Computed properties of Ti4TaRu3Cu2 (R3m)

The starting structure is that of TiRu (Pm-3m), with 1/5 of the Ti replaced by Ta and 2/5 of the Ru replaced by Cu in one ordered arrangement.

Method
Structure relaxed by r2SCAN in our DFT code. Also run on that structure: the hybrid HSE06 (our DFT code). Relaxed separately: PBEsol (our DFT code) and the machine-learned potential PET-OMAD-S.

Computing times, on virtual CPUs of a shared AMD EPYC server
Method | k-points | One run
r2SCAN (our DFT code) | 8×8×8 | 1.9 min on 1 CPU
r2SCAN (VASP) | 8×8×8 | not given
PBEsol (our DFT code) | 8×8×8 | 78 s on 1 CPU
r2SCAN+rVV10 (our DFT code) | 8×8×8 | 73 s on 1 CPU
HSE06 (our DFT code) | 8×8×8 | 66 s on 16 CPUs
PET-OMAD-S | n/a | under 1 s on 1 CPU
One run is the wall time to compute the 10-atom cell from scratch, at fixed geometry with those k-points, plus any analysis of its bands, orbitals and charges, which differs between methods.

HSE06 tends to make a metal's bands too wide and its moments too large, so a GGA is often nearer to measurement. The density of states is a broadened average over interpolated bands, and can be 20% or more from the value at the Fermi level itself.

Structure
The crystal is trigonal, R3m (No. 160, hexagonal axes), with a = 4.360 Å, c = 26.660 Å. Its sites are Ti 3a (0, 0, 0.4003), 3a (0, 0, 0.8012), 3a (0, 0, 0.2002), 3a (0, 0, 0.5989); Cu 3a (0, 0, 0.7027), 3a (0, 0, 0.4989); Ru 3a (0, 0, 0.0996), 3a (0, 0, 0.8986), 3a (0, 0, 0.3005); Ta 3a (0, 0, 0.9991).

Properties
Formation energy (eV/atom): r2SCAN gives −0.438, PBEsol gives −0.385, PET-OMAD-S gives −0.364
Volume per atom (Å³): r2SCAN gives 14.63, PBEsol gives 14.36, PET-OMAD-S gives 14.38
Bulk modulus (GPa): PBEsol gives 203, PET-OMAD-S gives 180
Density of states at E_F (states/eV per atom): r2SCAN gives 0.59, HSE06 gives 0.38, PBEsol gives 0.65
Shear modulus (GPa): PBEsol gives 51, PET-OMAD-S gives 38
Debye temperature from elasticity (K): PBEsol gives 324, PET-OMAD-S gives 282
Highest phonon at Γ (cm⁻¹): PBEsol gives 264, PET-OMAD-S gives 252

It has no band gap in r2SCAN. It has none in HSE06 either.

Stability
At 0 K, PBEsol finds no imaginary vibration at the zone centre.